Crystal record: La2RuSbO6 (Fm-3m)

La2RuSbO6 was built from La2TiVO6 (Fm-3m; itself made from LaTiO3 by substitution) by replacing V by Mn, then replacing Ti by Ru, then replacing Mn by Sb.

How was it computed?
The DFT code relaxed the cell in LDA, with the DFT code's soft PAW datasets, plane waves to 420 eV, Gaussian smearing of 0.1 eV. A copy was also relaxed with the machine-learned potential SevenNet-0 and r2SCAN.

Computing times, on virtual CPUs of a shared Intel Xeon (Granite Rapids) server
Method | k-points | One run
LDA | 7×7×7 | 26 s on 1 CPU
r2SCAN | 7×7×7 | 21 s on 1 CPU
SevenNet-0 | n/a | under 1 s on 1 CPU
One run is the wall time to compute the 10-atom cell from scratch, at fixed geometry with those k-points, plus any analysis of its bands, orbitals and charges, which differs between methods.

A machine-learned potential finds that this structure, once disturbed, distorts and gains at least 281 meV per atom. The density of states is a broadened average over interpolated bands, and can be 20% or more from the value at the Fermi level itself.

Where are the atoms?
The crystal is cubic, Fm-3m (No. 225), with a = 7.994 Å. Its sites are O 24e (0, 0, 0.251); Ru 4a (0, 0, 0); Sb 4b (0, 0, 1/2); La 8c (1/4, 1/4, 1/4).

What does the calculation predict?
Property | Method and value
Formation energy (eV/atom) | LDA gives −2.215, r2SCAN gives −2.122
Volume per atom (Å³) | LDA gives 12.77, SevenNet-0 gives 14.07, r2SCAN gives 13.30
Density of states at E_F (states/eV per atom) | LDA gives 0.28, r2SCAN gives 0.24
Highest phonon at Γ (cm⁻¹) | LDA gives 692, SevenNet-0 gives 539

It has no band gap in LDA.

What is known of its stability?
At 0 K, LDA finds it unstable, with imaginary vibration at the zone centre (down to 240i cm⁻¹).